Relaxed structures: LiAuSn

The amount of Cd in LiAuSn was varied, by putting it in place of one Au atom in cells of 36, 18 and 12 atoms. In each cell the atoms and the lattice relaxed.

Cd substituting for Au in LiAuSn (P63/mmc), 8.33% Cd, relaxed in PBE (GPAW):
{"group": "P-62m", "cell": {"a": 8.243, "c": 12.307}, "sites": [["Au", "1b", 0, 0, 0.5], ["Au", "2c", "1/3", "2/3", 0], ["Au", "2d", "1/3", "2/3", 0.5], ["Au", "6i", 0, 0.333, 0.2478], ["Cd", "1a", 0, 0, 0], ["Li", "6i", 0, 0.6622, 0.129], ["Li", "6i", 0, 0.6635, 0.3761], ["Sn", "2e", 0, 0, 0.2642], ["Sn", "3f", 0, 0.3402, 0], ["Sn", "3g", 0, 0.3333, 0.5], ["Sn", "4h", "1/3", "2/3", 0.2531]]}

Cd substituting for Au in LiAuSn (P63/mmc), 16.7% Cd, relaxed in PBE (GPAW):
{"group": "R32", "cell": {"a": 8.273, "c": 18.59}, "sites": [["Au", "6c", 0, 0, 0.1657], ["Au", "9d", 0, 0.3343, 0], ["Cd", "3b", 0, 0, 0.5], ["Li", "18f", 0.0009, 0.6736, 0.0812], ["Sn", "3a", 0, 0, 0], ["Sn", "6c", 0, 0, 0.3244], ["Sn", "9e", 0, 0.3405, 0.5]]}

Cd substituting for Au in LiAuSn (P63/mmc), 25% Cd, relaxed in PBE (GPAW) (doubtful):
12
Lattice="4.7644 0 0 -2.3822 4.1261 0 0 0 12.6044" pbc="T T T"
Sn 2.382 1.375 1.576
Cd 0 2.751 1.576
Li 0 0 3.346
Au 2.382 1.375 4.627
Sn 0 2.751 4.978
Li 0 0 6.356
Sn 2.382 1.375 7.878
Au 0 2.751 7.878
Li 0 0 9.399
Sn 0 2.751 10.778
Au 2.382 1.375 11.128
Li 0 0 12.409
